Relaxed structures: CsAcS2

Films of CsAcS2 with (11-20) faces were cut to different thicknesses. Each has the bulk's composition, and bare surfaces. Indices refer to the conventional cell of the ordered crystal (R-3m). The in-plane lattice was held at the bulk's, and all atoms relaxed.

CsAcS2 (R-3m), relaxed in HSE06:
{"group": "R-3m", "cell": {"a": 4.474, "c": 24.282}, "sites": [["Ac", "3b", 0, 0, 0.5], ["Cs", "3a", 0, 0, 0], ["S", "6c", 0, 0, 0.2307]]}

CsAcS2 (R-3m), relaxed in PBEsol:
{"group": "R-3m", "cell": {"a": 4.426, "c": 23.904}, "sites": [["Ac", "3b", 0, 0, 0.5], ["Cs", "3a", 0, 0, 0], ["S", "6c", 0, 0, 0.2313]]}

CsAcS2 (R-3m), relaxed in r2SCAN+rVV10:
{"group": "R-3m", "cell": {"a": 4.453, "c": 24.183}, "sites": [["Ac", "3b", 0, 0, 0.5], ["Cs", "3a", 0, 0, 0], ["S", "6c", 0, 0, 0.2316]]}

The (11-20) surface of CsAcS2 (R-3m), 4.4 Å film, relaxed in HSE06:
8
Lattice="8.4965 0.011 0 -2.3655 7.3794 0 0 0 15.2131" pbc="T T F"
Cs -1.183 3.69 6.314
S 1.935 1.72 6.606
S 4.196 5.67 6.606
Ac 4.248 0.006 6.993
Ac 3.065 3.695 8.221
S 5.379 1.98 8.607
S 0.752 5.41 8.607
Cs 0 0 8.899

The (11-20) surface of CsAcS2 (R-3m), 4.4 Å film, relaxed in PBEsol:
8
Lattice="8.3676 -0.0014 0 -2.3403 7.3008 0 0 0 15.2131" pbc="T T F"
Cs -1.17 3.65 6.34
S 1.881 1.731 6.646
S 4.146 5.569 6.646
Ac 4.184 -0.001 6.923
Ac 3.014 3.65 8.29
S 5.316 1.918 8.567
S 0.711 5.381 8.567
Cs 0 0 8.873

The (11-20) surface of CsAcS2 (R-3m), 4.4 Å film, relaxed in r2SCAN:
8
Lattice="8.5229 0.016 0 -2.3685 7.3888 0 0 0 15.2131" pbc="T T F"
Cs -1.184 3.694 6.307
S 1.936 1.74 6.614
S 4.219 5.665 6.614
Ac 4.261 0.008 6.963
Ac 3.077 3.702 8.25
S 5.403 1.97 8.599
S 0.751 5.435 8.599
Cs 0 0 8.906

The (11-20) surface of CsAcS2 (R-3m), 4.4 Å film, relaxed in r2SCAN+rVV10:
8
Lattice="8.4611 0.0125 0 -2.3543 7.3445 0 0 0 15.2131" pbc="T T F"
Cs -1.177 3.672 6.304
S 1.908 1.74 6.616
S 4.199 5.617 6.616
Ac 4.231 0.006 6.941
Ac 3.053 3.678 8.272
S 5.376 1.944 8.597
S 0.731 5.413 8.597
Cs 0 0 8.909

The (11-20) surface of CsAcS2 (R-3m), 6.6 Å film, relaxed in HSE06:
12
Lattice="8.4965 0.011 0 -2.3655 7.3794 0 0 0 17.4263" pbc="T T F"
Cs -1.183 3.69 6.302
S 2.093 1.835 6.566
S 4.038 5.555 6.566
Ac 4.248 0.006 6.709
Cs 0 0 8.713
S 5.427 1.736 8.713
Ac 3.065 3.695 8.713
S 0.704 5.655 8.713
Ac 4.248 0.006 10.718
S 2.093 1.835 10.86
S 4.038 5.555 10.86
Cs -1.183 3.69 11.124

The (11-20) surface of CsAcS2 (R-3m), 6.6 Å film, relaxed in PBEsol:
12
Lattice="8.3676 -0.0014 0 -2.3403 7.3008 0 0 0 17.4263" pbc="T T F"
Cs -1.17 3.65 6.373
S 2.036 1.816 6.598
S 3.991 5.483 6.598
Ac 4.184 -0.001 6.708
Cs 0 0 8.713
S 5.35 1.699 8.713
Ac 3.014 3.65 8.713
S 0.677 5.601 8.713
Ac 4.184 -0.001 10.718
S 2.036 1.816 10.828
S 3.991 5.483 10.828
Cs -1.17 3.65 11.053

The (11-20) surface of CsAcS2 (R-3m), 6.6 Å film, relaxed in r2SCAN:
12
Lattice="8.5229 0.016 0 -2.3685 7.3888 0 0 0 17.4263" pbc="T T F"
Cs -1.184 3.694 6.322
S 2.092 1.84 6.565
S 4.062 5.564 6.565
Ac 4.261 0.008 6.693
Cs 0 0 8.713
S 5.445 1.737 8.713
Ac 3.077 3.702 8.713
S 0.709 5.668 8.713
Ac 4.261 0.008 10.733
S 2.092 1.84 10.861
S 4.062 5.564 10.861
Cs -1.184 3.694 11.104

The (11-20) surface of CsAcS2 (R-3m), 6.6 Å film, relaxed in r2SCAN+rVV10:
12
Lattice="8.4611 0.0125 0 -2.3543 7.3445 0 0 0 17.4263" pbc="T T F"
Cs -1.177 3.672 6.347
S 2.06 1.833 6.569
S 4.047 5.524 6.569
Ac 4.231 0.006 6.688
Cs 0 0 8.713
S 5.411 1.721 8.713
Ac 3.053 3.678 8.713
S 0.695 5.636 8.713
Ac 4.231 0.006 10.738
S 2.06 1.833 10.857
S 4.047 5.524 10.857
Cs -1.177 3.672 11.079

The (11-20) surface of CsAcS2 (R-3m), 8.9 Å film, relaxed in HSE06:
16
Lattice="8.4965 0.011 0 -2.3655 7.3794 0 0 0 19.6394" pbc="T T F"
Cs -1.183 3.69 6.323
S 2.03 1.821 6.563
S 4.101 5.57 6.563
Ac 4.248 0.006 6.781
Ac 3.065 3.695 8.505
Cs 0 0 8.654
S 5.371 1.742 8.688
S 0.76 5.648 8.688
S 1.943 1.958 10.952
Cs -1.183 3.69 10.985
S 4.188 5.432 10.952
Ac 4.248 0.006 11.134
Ac 3.065 3.695 12.858
S 5.284 1.88 13.077
S 0.847 5.51 13.077
Cs 0 0 13.317

The (11-20) surface of CsAcS2 (R-3m), 8.9 Å film, relaxed in PBEsol:
16
Lattice="8.3676 -0.0014 0 -2.3403 7.3008 0 0 0 19.6394" pbc="T T F"
Cs -1.17 3.65 6.408
S 1.968 1.796 6.627
S 4.059 5.504 6.627
Ac 4.184 -0.001 6.772
Ac 3.014 3.65 8.548
Cs 0 0 8.701
S 5.296 1.702 8.69
S 0.731 5.597 8.69
S 1.901 1.947 10.949
Cs -1.17 3.65 10.938
S 4.126 5.352 10.949
Ac 4.184 -0.001 11.091
Ac 3.014 3.65 12.867
S 5.229 1.853 13.012
S 0.798 5.446 13.012
Cs 0 0 13.231

The (11-20) surface of CsAcS2 (R-3m), 8.9 Å film, relaxed in r2SCAN:
16
Lattice="8.5229 0.016 0 -2.3685 7.3888 0 0 0 19.6394" pbc="T T F"
Cs -1.184 3.694 6.338
S 2.026 1.825 6.569
S 4.129 5.58 6.569
Ac 4.261 0.008 6.757
Ac 3.077 3.702 8.513
Cs 0 0 8.681
S 5.39 1.741 8.681
S 0.765 5.664 8.681
S 1.949 1.97 10.958
Cs -1.184 3.694 10.958
S 4.205 5.435 10.958
Ac 4.261 0.008 11.127
Ac 3.077 3.702 12.882
S 5.313 1.885 13.07
S 0.841 5.519 13.07
Cs 0 0 13.301

The (11-20) surface of CsAcS2 (R-3m), 8.9 Å film, relaxed in r2SCAN+rVV10:
16
Lattice="8.4611 0.0125 0 -2.3543 7.3445 0 0 0 19.6394" pbc="T T F"
Cs -1.177 3.672 6.371
S 1.991 1.813 6.586
S 4.116 5.544 6.586
Ac 4.231 0.006 6.749
Ac 3.053 3.678 8.529
Cs 0 0 8.71
S 5.357 1.722 8.685
S 0.749 5.635 8.685
Cs -1.177 3.672 10.93
S 1.926 1.963 10.954
S 4.18 5.394 10.954
Ac 4.231 0.006 11.11
Ac 3.053 3.678 12.891
S 5.293 1.871 13.054
S 0.814 5.485 13.054
Cs 0 0 13.268

The (11-20) surface of CsAcS2 (R-3m), 11.1 Å film, relaxed in HSE06:
20
Lattice="8.4965 0.011 0 -2.3655 7.3794 0 0 0 21.8525" pbc="T T F"
Cs -1.183 3.69 6.279
S 2.045 1.817 6.56
S 4.086 5.573 6.56
Ac 4.248 0.006 6.726
Ac 3.065 3.695 8.587
Cs 0 0 8.668
S 5.397 1.727 8.673
S 0.734 5.664 8.673
Ac 4.248 0.006 10.926
S 2.046 1.999 10.926
Cs -1.183 3.69 10.926
S 4.085 5.391 10.926
Cs 0 0 13.184
S 5.397 1.727 13.18
S 0.734 5.664 13.18
Ac 3.065 3.695 13.265
Ac 4.248 0.006 15.126
S 2.045 1.817 15.293
S 4.086 5.573 15.293
Cs -1.183 3.69 15.573

The (11-20) surface of CsAcS2 (R-3m), 11.1 Å film, relaxed in PBEsol:
20
Lattice="8.3676 -0.0014 0 -2.3403 7.3008 0 0 0 21.8525" pbc="T T F"
Cs -1.17 3.65 6.378
S 1.986 1.792 6.624
S 4.041 5.508 6.624
Ac 4.184 -0.001 6.743
Ac 3.014 3.65 8.62
Cs 0 0 8.718
S 5.322 1.695 8.694
S 0.705 5.604 8.694
Ac 4.184 -0.001 10.926
S 1.996 1.975 10.926
Cs -1.17 3.65 10.926
S 4.032 5.325 10.926
Cs 0 0 13.135
S 5.322 1.695 13.159
Ac 3.014 3.65 13.233
S 0.705 5.604 13.159
Ac 4.184 -0.001 15.11
S 1.986 1.792 15.228
S 4.041 5.508 15.228
Cs -1.17 3.65 15.475

The (11-20) surface of CsAcS2 (R-3m), 11.1 Å film, relaxed in r2SCAN:
20
Lattice="8.5229 0.016 0 -2.3685 7.3888 0 0 0 21.8525" pbc="T T F"
Cs -1.184 3.694 6.297
S 2.043 1.82 6.561
S 4.112 5.585 6.561
Ac 4.261 0.008 6.705
Ac 3.077 3.702 8.585
Cs 0 0 8.69
S 5.416 1.729 8.668
S 0.738 5.675 8.668
Ac 4.261 0.008 10.926
S 2.046 2.003 10.926
Cs -1.184 3.694 10.926
S 4.108 5.401 10.926
Cs 0 0 13.163
S 5.416 1.729 13.185
S 0.738 5.675 13.185
Ac 3.077 3.702 13.268
Ac 4.261 0.008 15.147
S 2.043 1.82 15.292
S 4.112 5.585 15.292
Cs -1.184 3.694 15.556

The (11-20) surface of CsAcS2 (R-3m), 11.1 Å film, relaxed in r2SCAN+rVV10:
20
Lattice="8.4611 0.0125 0 -2.3543 7.3445 0 0 0 21.8525" pbc="T T F"
Cs -1.177 3.672 6.337
S 2.008 1.808 6.58
S 4.099 5.549 6.58
Ac 4.231 0.006 6.709
Ac 3.053 3.678 8.597
Cs 0 0 8.724
S 5.385 1.716 8.678
S 0.722 5.641 8.678
Ac 4.231 0.006 10.926
S 2.016 1.992 10.926
Cs -1.177 3.672 10.926
S 4.091 5.365 10.926
Cs 0 0 13.128
S 5.385 1.716 13.174
S 0.722 5.641 13.174
Ac 3.053 3.678 13.256
Ac 4.231 0.006 15.144
S 2.008 1.808 15.273
S 4.099 5.549 15.273
Cs -1.177 3.672 15.515
